Relaxed structures: CuGaSeTe

In CuGaSeTe, every Ga atom was replaced by Al or Sc. Each began in the structure of CuGaSeTe, and the atoms and the lattice relaxed within its symmetry.

CuGaSeTe (R3m), relaxed in r2SCAN (VASP):
{"group": "R3m", "cell": {"a": 4.162, "c": 20.007}, "sites": [["Cu", "3a", 0, 0, 0.0001], ["Ga", "3a", 0, 0, 0.4968], ["Se", "3a", 0, 0, 0.8779], ["Te", "3a", 0, 0, 0.3684]]}

CuGaSeTe (R3m), relaxed in PBEsol (GPAW):
{"group": "R3m", "cell": {"a": 4.141, "c": 19.912}, "sites": [["Cu", "3a", 0, 0, 0], ["Ga", "3a", 0, 0, 0.503], ["Se", "3a", 0, 0, 0.1213], ["Te", "3a", 0, 0, 0.6325]]}

CuGaSeTe (R3m), relaxed in LDA (VASP):
{"group": "R3m", "cell": {"a": 4.097, "c": 19.726}, "sites": [["Cu", "3a", 0, 0, 0.0006], ["Ga", "3a", 0, 0, 0.5028], ["Se", "3a", 0, 0, 0.1211], ["Te", "3a", 0, 0, 0.6324]]}

CuAlSeTe (R3m), relaxed in PBEsol (GPAW):
{"group": "R3m", "cell": {"a": 4.129, "c": 19.831}, "sites": [["Al", "3a", 0, 0, 0.4969], ["Cu", "3a", 0, 0, 0.0008], ["Se", "3a", 0, 0, 0.8772], ["Te", "3a", 0, 0, 0.3684]]}

CuScSeTe (R3m), relaxed in LDA (VASP):
{"group": "R3m", "cell": {"a": 4.262, "c": 19.434}, "sites": [["Cu", "3a", 0, 0, 0.0019], ["Sc", "3a", 0, 0, 0.5014], ["Se", "3a", 0, 0, 0.8758], ["Te", "3a", 0, 0, 0.3642]]}

CuScSeTe (R3m), held on the lattice of CuGaSeTe, relaxed in r2SCAN (VASP):
{"group": "R3m", "cell": {"a": 4.162, "c": 20.01}, "sites": [["Cu", "3a", 0, 0, 0.9991], ["Sc", "3a", 0, 0, 0.5016], ["Se", "3a", 0, 0, 0.1215], ["Te", "3a", 0, 0, 0.6346]]}

CuScSeTe (R3m), held on the lattice of CuGaSeTe, relaxed in PBEsol (GPAW):
{"group": "R3m", "cell": {"a": 4.141, "c": 19.912}, "sites": [["Cu", "3a", 0, 0, 0.0007], ["Sc", "3a", 0, 0, 0.4986], ["Se", "3a", 0, 0, 0.8787], ["Te", "3a", 0, 0, 0.3652]]}
